Relaxed structures: Cs2NaTiCl6

Hydrostatic pressure was applied to Cs2NaTiCl6. The atoms and the lattice relaxed at each pressure.

Cs2NaTiCl6 (Fm-3m), spin-polarized, relaxed in PBEsol (our DFT code):
{"group": "Fm-3m", "cell": {"a": 10.296}, "sites": [["Cl", "24e", 0, 0, 0.2663], ["Cs", "8c", 0.25, 0.25, 0.25], ["Na", "4a", 0, 0, 0], ["Ti", "4b", 0, 0, 0.5]]}

Cs2NaTiCl6 (Fm-3m), spin-polarized, relaxed in SOGGA11 (VASP):
{"group": "Fm-3m", "cell": {"a": 11.331}, "sites": [["Cl", "24e", 0, 0, 0.2783], ["Cs", "8c", 0.25, 0.25, 0.25], ["Na", "4a", 0, 0, 0], ["Ti", "4b", 0, 0, 0.5]]}

Cs2NaTiCl6 (Fm-3m), at 1.5 GPa, spin-polarized, relaxed in r2SCAN (our DFT code):
{"group": "Fm-3m", "cell": {"a": 10.217}, "sites": [["Cl", "24e", 0, 0, 0.2636], ["Cs", "8c", 0.25, 0.25, 0.25], ["Na", "4a", 0, 0, 0], ["Ti", "4b", 0, 0, 0.5]]}

Cs2NaTiCl6 (Fm-3m), at 1.5 GPa, spin-polarized, relaxed in PBEsol (our DFT code):
{"group": "Fm-3m", "cell": {"a": 10.106}, "sites": [["Cl", "24e", 0, 0, 0.2637], ["Cs", "8c", 0.25, 0.25, 0.25], ["Na", "4a", 0, 0, 0], ["Ti", "4b", 0, 0, 0.5]]}

Cs2NaTiCl6 (Fm-3m), at 1.5 GPa, spin-polarized, relaxed in SOGGA11 (VASP):
{"group": "Fm-3m", "cell": {"a": 11.048}, "sites": [["Cl", "24e", 0, 0, 0.2749], ["Cs", "8c", 0.25, 0.25, 0.25], ["Na", "4a", 0, 0, 0], ["Ti", "4b", 0, 0, 0.5]]}

Cs2NaTiCl6 (Fm-3m), at 3 GPa, spin-polarized, relaxed in r2SCAN (our DFT code):
{"group": "Fm-3m", "cell": {"a": 10.075}, "sites": [["Cl", "24e", 0, 0, 0.2619], ["Cs", "8c", 0.25, 0.25, 0.25], ["Na", "4a", 0, 0, 0], ["Ti", "4b", 0, 0, 0.5]]}

Cs2NaTiCl6 (Fm-3m), at 3 GPa, spin-polarized, relaxed in PBEsol (our DFT code):
{"group": "Fm-3m", "cell": {"a": 9.963}, "sites": [["Cl", "24e", 0, 0, 0.2619], ["Cs", "8c", 0.25, 0.25, 0.25], ["Na", "4a", 0, 0, 0], ["Ti", "4b", 0, 0, 0.5]]}

Cs2NaTiCl6 (Fm-3m), at 3 GPa, spin-polarized, relaxed in SOGGA11 (VASP):
{"group": "Fm-3m", "cell": {"a": 10.828}, "sites": [["Cl", "24e", 0, 0, 0.2725], ["Cs", "8c", 0.25, 0.25, 0.25], ["Na", "4a", 0, 0, 0], ["Ti", "4b", 0, 0, 0.5]]}

Cs2NaTiCl6 (Fm-3m), at 6 GPa, spin-polarized, relaxed in r2SCAN (our DFT code):
{"group": "Fm-3m", "cell": {"a": 9.859}, "sites": [["Cl", "24e", 0, 0, 0.2595], ["Cs", "8c", 0.25, 0.25, 0.25], ["Na", "4a", 0, 0, 0], ["Ti", "4b", 0, 0, 0.5]]}

Cs2NaTiCl6 (Fm-3m), at 6 GPa, spin-polarized, relaxed in PBEsol (our DFT code):
{"group": "Fm-3m", "cell": {"a": 9.747}, "sites": [["Cl", "24e", 0, 0, 0.2594], ["Cs", "8c", 0.25, 0.25, 0.25], ["Na", "4a", 0, 0, 0], ["Ti", "4b", 0, 0, 0.5]]}

Cs2NaTiCl6 (Fm-3m), at 6 GPa, spin-polarized, relaxed in SOGGA11 (VASP):
{"group": "Fm-3m", "cell": {"a": 10.478}, "sites": [["Cl", "24e", 0, 0, 0.2688], ["Cs", "8c", 0.25, 0.25, 0.25], ["Na", "4a", 0, 0, 0], ["Ti", "4b", 0, 0, 0.5]]}
